Relaxed structures: NiSi2

In NiSi2, a fraction x of the Ni atoms was replaced by Pt. Every composition used one cell of 12 atoms with 4 of these sites, and the atoms and the lattice relaxed.

NiSi2 (Fm-3m), relaxed in LAK (VASP):
{"group": "Fm-3m", "cell": {"a": 5.42}, "sites": [["Ni", "4a", 0, 0, 0], ["Si", "8c", 0.25, 0.25, 0.25]]}

NiSi2 (Fm-3m), relaxed in vdW-DF-cx (SIESTA):
{"group": "Fm-3m", "cell": {"a": 5.443}, "sites": [["Ni", "4a", 0, 0, 0], ["Si", "8c", 0.25, 0.25, 0.25]]}

Ni3PtSi8 (Pm-3m), relaxed in LDA (ABINIT):
{"group": "Pm-3m", "cell": {"a": 5.453}, "sites": [["Ni", "3c", 0, 0.5, 0.5], ["Pt", "1a", 0, 0, 0], ["Si", "8g", 0.2593, 0.2593, 0.2593]]}

Ni3PtSi8 (Pm-3m), relaxed in OFR2 (VASP):
{"group": "Pm-3m", "cell": {"a": 5.491}, "sites": [["Ni", "3c", 0, 0.5, 0.5], ["Pt", "1a", 0, 0, 0], ["Si", "8g", 0.2592, 0.2592, 0.2592]]}

Ni3PtSi8 (Pm-3m), relaxed in LAK (VASP):
{"group": "Pm-3m", "cell": {"a": 5.517}, "sites": [["Ni", "3c", 0, 0.5, 0.5], ["Pt", "1a", 0, 0, 0], ["Si", "8g", 0.2589, 0.2589, 0.2589]]}

Ni3PtSi8 (Pm-3m), relaxed in HSE06 (VASP):
{"group": "Pm-3m", "cell": {"a": 5.481}, "sites": [["Ni", "3c", 0, 0.5, 0.5], ["Pt", "1a", 0, 0, 0], ["Si", "8g", 0.2592, 0.2592, 0.2592]]}

Ni3PtSi8 (Pm-3m), relaxed in vdW-DF-cx (SIESTA):
{"group": "Pm-3m", "cell": {"a": 5.543}, "sites": [["Ni", "3c", 0, 0.5, 0.5], ["Pt", "1a", 0, 0, 0], ["Si", "8g", 0.2588, 0.2588, 0.2588]]}

PtSi2 (Fm-3m), relaxed in LDA (ABINIT):
{"group": "Fm-3m", "cell": {"a": 5.726}, "sites": [["Pt", "4a", 0, 0, 0], ["Si", "8c", 0.25, 0.25, 0.25]]}

PtSi2 (Fm-3m), relaxed in vdW-DF-cx (SIESTA):
{"group": "Fm-3m", "cell": {"a": 5.811}, "sites": [["Pt", "4a", 0, 0, 0], ["Si", "8c", 0.25, 0.25, 0.25]]}
